Relaxed structures: Co2AgCuAl6

Hydrostatic pressure was applied to Co2AgCuAl6. The atoms and the lattice relaxed at each pressure.

Co2AgCuAl6 (P3m1), relaxed in r2SCAN-L (VASP):
{"group": "P3m1", "cell": {"a": 4.075, "c": 10.216}, "sites": [["Ag", "1c", "2/3", "1/3", 0.9176], ["Al", "1a", 0, 0, 0.0332], ["Al", "1a", 0, 0, 0.4958], ["Al", "1b", "1/3", "2/3", 0.3359], ["Al", "1b", "1/3", "2/3", 0.7977], ["Al", "1c", "2/3", "1/3", 0.1926], ["Al", "1c", "2/3", "1/3", 0.6538], ["Co", "1b", "1/3", "2/3", 0.5692], ["Co", "1c", "2/3", "1/3", 0.4218], ["Cu", "1b", "1/3", "2/3", 0.0825]]}

Co2AgCuAl6 (P3m1), relaxed in AM05 (SIESTA):
{"group": "P3m1", "cell": {"a": 4.075, "c": 10.13}, "sites": [["Ag", "1c", "2/3", "1/3", 0.9204], ["Al", "1a", 0, 0, 0.0292], ["Al", "1a", 0, 0, 0.4957], ["Al", "1b", "1/3", "2/3", 0.334], ["Al", "1b", "1/3", "2/3", 0.8019], ["Al", "1c", "2/3", "1/3", 0.1919], ["Al", "1c", "2/3", "1/3", 0.6566], ["Co", "1b", "1/3", "2/3", 0.5694], ["Co", "1c", "2/3", "1/3", 0.4229], ["Cu", "1b", "1/3", "2/3", 0.0781]]}

Co2AgCuAl6 (P3m1), at 3 GPa, relaxed in r2SCAN (VASP):
{"group": "P3m1", "cell": {"a": 4.046, "c": 10.082}, "sites": [["Ag", "1c", "2/3", "1/3", 0.919], ["Al", "1a", 0, 0, 0.0288], ["Al", "1a", 0, 0, 0.496], ["Al", "1b", "1/3", "2/3", 0.3353], ["Al", "1b", "1/3", "2/3", 0.8005], ["Al", "1c", "2/3", "1/3", 0.1922], ["Al", "1c", "2/3", "1/3", 0.6553], ["Co", "1b", "1/3", "2/3", 0.5698], ["Co", "1c", "2/3", "1/3", 0.4224], ["Cu", "1b", "1/3", "2/3", 0.0806]]}

Co2AgCuAl6 (P3m1), at 3 GPa, relaxed in PBEsol (GPAW):
{"group": "P3m1", "cell": {"a": 4.048, "c": 10.083}, "sites": [["Ag", "1c", "2/3", "1/3", 0.9195], ["Al", "1a", 0, 0, 0.0271], ["Al", "1a", 0, 0, 0.4962], ["Al", "1b", "1/3", "2/3", 0.3343], ["Al", "1b", "1/3", "2/3", 0.8014], ["Al", "1c", "2/3", "1/3", 0.1921], ["Al", "1c", "2/3", "1/3", 0.6567], ["Co", "1b", "1/3", "2/3", 0.5695], ["Co", "1c", "2/3", "1/3", 0.423], ["Cu", "1b", "1/3", "2/3", 0.0803]]}

Co2AgCuAl6 (P3m1), at 3 GPa, relaxed in r2SCAN-L (VASP):
{"group": "P3m1", "cell": {"a": 4.045, "c": 10.126}, "sites": [["Ag", "1c", "2/3", "1/3", 0.9177], ["Al", "1a", 0, 0, 0.0325], ["Al", "1a", 0, 0, 0.4956], ["Al", "1b", "1/3", "2/3", 0.3352], ["Al", "1b", "1/3", "2/3", 0.7989], ["Al", "1c", "2/3", "1/3", 0.1922], ["Al", "1c", "2/3", "1/3", 0.6549], ["Co", "1b", "1/3", "2/3", 0.5694], ["Co", "1c", "2/3", "1/3", 0.4218], ["Cu", "1b", "1/3", "2/3", 0.0819]]}

Co2AgCuAl6 (P3m1), at 3 GPa, relaxed in AM05 (SIESTA):
{"group": "P3m1", "cell": {"a": 4.045, "c": 10.055}, "sites": [["Ag", "1c", "2/3", "1/3", 0.9203], ["Al", "1a", 0, 0, 0.0295], ["Al", "1a", 0, 0, 0.4956], ["Al", "1b", "1/3", "2/3", 0.3332], ["Al", "1b", "1/3", "2/3", 0.8022], ["Al", "1c", "2/3", "1/3", 0.1917], ["Al", "1c", "2/3", "1/3", 0.6572], ["Co", "1b", "1/3", "2/3", 0.5693], ["Co", "1c", "2/3", "1/3", 0.423], ["Cu", "1b", "1/3", "2/3", 0.078]]}

Co2AgCuAl6 (P3m1), at 6 GPa, relaxed in r2SCAN (VASP):
{"group": "P3m1", "cell": {"a": 4.019, "c": 10.011}, "sites": [["Ag", "1c", "2/3", "1/3", 0.919], ["Al", "1a", 0, 0, 0.0288], ["Al", "1a", 0, 0, 0.496], ["Al", "1b", "1/3", "2/3", 0.3346], ["Al", "1b", "1/3", "2/3", 0.801], ["Al", "1c", "2/3", "1/3", 0.192], ["Al", "1c", "2/3", "1/3", 0.6559], ["Co", "1b", "1/3", "2/3", 0.5699], ["Co", "1c", "2/3", "1/3", 0.4223], ["Cu", "1b", "1/3", "2/3", 0.0805]]}

Co2AgCuAl6 (P3m1), at 6 GPa, relaxed in PBEsol (GPAW):
{"group": "P3m1", "cell": {"a": 4.021, "c": 10.01}, "sites": [["Ag", "1c", "2/3", "1/3", 0.9195], ["Al", "1a", 0, 0, 0.0273], ["Al", "1a", 0, 0, 0.4961], ["Al", "1b", "1/3", "2/3", 0.3336], ["Al", "1b", "1/3", "2/3", 0.8018], ["Al", "1c", "2/3", "1/3", 0.1918], ["Al", "1c", "2/3", "1/3", 0.6573], ["Co", "1b", "1/3", "2/3", 0.5695], ["Co", "1c", "2/3", "1/3", 0.4229], ["Cu", "1b", "1/3", "2/3", 0.08]]}

Co2AgCuAl6 (P3m1), at 6 GPa, relaxed in r2SCAN-L (VASP):
{"group": "P3m1", "cell": {"a": 4.018, "c": 10.048}, "sites": [["Ag", "1c", "2/3", "1/3", 0.9179], ["Al", "1a", 0, 0, 0.032], ["Al", "1a", 0, 0, 0.4954], ["Al", "1b", "1/3", "2/3", 0.3344], ["Al", "1b", "1/3", "2/3", 0.7996], ["Al", "1c", "2/3", "1/3", 0.192], ["Al", "1c", "2/3", "1/3", 0.6556], ["Co", "1b", "1/3", "2/3", 0.5695], ["Co", "1c", "2/3", "1/3", 0.4218], ["Cu", "1b", "1/3", "2/3", 0.0817]]}

Co2AgCuAl6 (P3m1), at 6 GPa, relaxed in AM05 (SIESTA):
{"group": "P3m1", "cell": {"a": 4.018, "c": 9.988}, "sites": [["Ag", "1c", "2/3", "1/3", 0.9202], ["Al", "1a", 0, 0, 0.0296], ["Al", "1a", 0, 0, 0.4955], ["Al", "1b", "1/3", "2/3", 0.3327], ["Al", "1b", "1/3", "2/3", 0.8026], ["Al", "1c", "2/3", "1/3", 0.1915], ["Al", "1c", "2/3", "1/3", 0.6577], ["Co", "1b", "1/3", "2/3", 0.5693], ["Co", "1c", "2/3", "1/3", 0.4229], ["Cu", "1b", "1/3", "2/3", 0.0781]]}

Co2AgCuAl6 (P3m1), at 12 GPa, relaxed in r2SCAN (VASP):
{"group": "P3m1", "cell": {"a": 3.971, "c": 9.888}, "sites": [["Ag", "1c", "2/3", "1/3", 0.9189], ["Al", "1a", 0, 0, 0.0289], ["Al", "1a", 0, 0, 0.4959], ["Al", "1b", "1/3", "2/3", 0.3334], ["Al", "1b", "1/3", "2/3", 0.8017], ["Al", "1c", "2/3", "1/3", 0.1916], ["Al", "1c", "2/3", "1/3", 0.6569], ["Co", "1b", "1/3", "2/3", 0.5699], ["Co", "1c", "2/3", "1/3", 0.4223], ["Cu", "1b", "1/3", "2/3", 0.0804]]}

Co2AgCuAl6 (P3m1), at 12 GPa, relaxed in PBEsol (GPAW):
{"group": "P3m1", "cell": {"a": 3.973, "c": 9.887}, "sites": [["Ag", "1c", "2/3", "1/3", 0.9195], ["Al", "1a", 0, 0, 0.0277], ["Al", "1a", 0, 0, 0.4961], ["Al", "1b", "1/3", "2/3", 0.3324], ["Al", "1b", "1/3", "2/3", 0.8025], ["Al", "1c", "2/3", "1/3", 0.1915], ["Al", "1c", "2/3", "1/3", 0.6582], ["Co", "1b", "1/3", "2/3", 0.5696], ["Co", "1c", "2/3", "1/3", 0.4228], ["Cu", "1b", "1/3", "2/3", 0.0798]]}

Co2AgCuAl6 (P3m1), at 12 GPa, relaxed in r2SCAN-L (VASP):
{"group": "P3m1", "cell": {"a": 3.969, "c": 9.918}, "sites": [["Ag", "1c", "2/3", "1/3", 0.918], ["Al", "1a", 0, 0, 0.0321], ["Al", "1a", 0, 0, 0.4954], ["Al", "1b", "1/3", "2/3", 0.3331], ["Al", "1b", "1/3", "2/3", 0.8006], ["Al", "1c", "2/3", "1/3", 0.1916], ["Al", "1c", "2/3", "1/3", 0.6566], ["Co", "1b", "1/3", "2/3", 0.5696], ["Co", "1c", "2/3", "1/3", 0.4218], ["Cu", "1b", "1/3", "2/3", 0.0812]]}

Co2AgCuAl6 (P3m1), at 12 GPa, relaxed in AM05 (SIESTA):
{"group": "P3m1", "cell": {"a": 3.971, "c": 9.869}, "sites": [["Ag", "1c", "2/3", "1/3", 0.92], ["Al", "1a", 0, 0, 0.03], ["Al", "1a", 0, 0, 0.4954], ["Al", "1b", "1/3", "2/3", 0.3316], ["Al", "1b", "1/3", "2/3", 0.803], ["Al", "1c", "2/3", "1/3", 0.1913], ["Al", "1c", "2/3", "1/3", 0.6585], ["Co", "1b", "1/3", "2/3", 0.5693], ["Co", "1c", "2/3", "1/3", 0.4229], ["Cu", "1b", "1/3", "2/3", 0.078]]}
